Relaxed structures: ZrMoN2

The amount of Pb in ZrMoN2 was varied, by putting it in place of one Zr atom (3-fold site) in cells of 36 and 24 atoms. In each cell the atoms and the lattice relaxed.

ZrMoN2 (P-6), relaxed in r2SCAN (VASP):
{"group": "P-6", "cell": {"a": 5.248, "c": 5.868}, "sites": [["Mo", "1c", "1/3", "2/3", 0], ["Mo", "1d", "1/3", "2/3", 0.5], ["Mo", "1f", "2/3", "1/3", 0.5], ["N", "6l", 0.006, 0.4052, 0.2615], ["Zr", "1e", "2/3", "1/3", 0], ["Zr", "2g", 0, 0, 0.2516]]}

Pb substituting for Zr (3-fold site) in ZrMoN2 (P-6), 11.1% Pb, relaxed in r2SCAN (VASP):
{"group": "R3", "cell": {"a": 9.184, "c": 17.493}, "sites": [["Mo", "9b", 0, 0.6629, 0.1661], ["Mo", "9b", 0.0047, 0.3345, 0.4996], ["Mo", "9b", 0.0085, 0.3364, 0.6677], ["N", "9b", 0.1792, 0.3706, 0.9132], ["N", "9b", 0.1964, 0.3986, 0.2461], ["N", "9b", 0.1965, 0.3996, 0.4195], ["N", "9b", 0.197, 0.397, 0.5785], ["N", "9b", 0.1974, 0.3991, 0.7561], ["N", "9b", 0.1981, 0.4002, 0.0858], ["Pb", "3a", 0, 0, 0.2511], ["Zr", "3a", 0, 0, 0.086], ["Zr", "3a", 0, 0, 0.4171], ["Zr", "3a", 0, 0, 0.5828], ["Zr", "3a", 0, 0, 0.75], ["Zr", "3a", 0, 0, 0.916], ["Zr", "9b", 0.0012, 0.6673, 0.6663]]}

Pb substituting for Zr (3-fold site) in ZrMoN2 (P-6), 11.1% Pb, relaxed in PBEsol (VASP):
{"group": "R3", "cell": {"a": 9.119, "c": 17.356}, "sites": [["Mo", "9b", 0.0002, 0.6632, 0.1661], ["Mo", "9b", 0.0046, 0.3344, 0.4995], ["Mo", "9b", 0.0084, 0.3365, 0.6677], ["N", "9b", 0.1783, 0.3693, 0.9132], ["N", "9b", 0.1953, 0.3974, 0.2462], ["N", "9b", 0.1957, 0.3984, 0.4193], ["N", "9b", 0.1962, 0.3956, 0.5787], ["N", "9b", 0.1967, 0.3977, 0.7558], ["N", "9b", 0.1971, 0.3988, 0.0858], ["Pb", "3a", 0, 0, 0.2515], ["Zr", "3a", 0, 0, 0.0861], ["Zr", "3a", 0, 0, 0.4174], ["Zr", "3a", 0, 0, 0.5828], ["Zr", "3a", 0, 0, 0.7502], ["Zr", "3a", 0, 0, 0.916], ["Zr", "9b", 0.0009, 0.6671, 0.6664]]}

Pb substituting for Zr (3-fold site) in ZrMoN2 (P-6), 16.7% Pb, relaxed in r2SCAN (VASP):
24
Lattice="0 4.6241 2.6697 0 -4.6241 2.6697 11.5937 0 0" pbc="T T T"
Zr 1.471 0 0
Pb 4.36 0 0
Zr 7.266 0 0
Zr 10.141 0 0
N 1.525 -1.841 1.088
N 7.298 -1.836 1.084
N 10.083 -1.832 1.1
N 4.264 -2.077 1.239
Mo 0.023 -1.541 2.67
Mo 2.893 -1.541 2.67
Mo 5.817 -1.541 2.67
Mo 8.679 -1.541 2.67
Zr 0.006 1.541 2.67
Mo 2.894 1.541 2.67
Zr 5.778 1.541 2.67
Mo 8.693 1.541 2.67
N 4.264 -0.035 2.921
N 1.525 -0.022 3.201
N 7.298 -0.021 3.207
N 10.083 -0.036 3.203
N 1.525 -2.761 3.72
N 7.298 -2.767 3.718
N 10.083 -2.755 3.707
N 4.264 -2.512 3.849

Pb substituting for Zr (3-fold site) in ZrMoN2 (P-6), 16.7% Pb, relaxed in PBEsol (VASP):
24
Lattice="0 4.5902 2.6501 0 -4.5902 2.6501 11.5028 0 0" pbc="T T T"
Zr 1.461 0 0
Pb 4.331 0 0
Zr 7.216 0 0
Zr 10.061 0 0
N 1.505 -1.835 1.087
N 7.244 -1.831 1.084
N 10.006 -1.825 1.099
N 4.233 -2.067 1.236
Mo 0.02 -1.53 2.65
Mo 2.863 -1.53 2.65
Mo 5.77 -1.53 2.65
Mo 8.613 -1.53 2.65
Zr 0.002 1.53 2.65
Mo 2.866 1.53 2.65
Zr 5.737 1.53 2.65
Mo 8.625 1.53 2.65
N 4.233 -0.037 2.892
N 1.505 -0.024 3.167
N 7.244 -0.024 3.173
N 10.006 -0.039 3.17
N 1.505 -2.731 3.696
N 7.244 -2.736 3.693
N 10.006 -2.726 3.682
N 4.233 -2.486 3.822
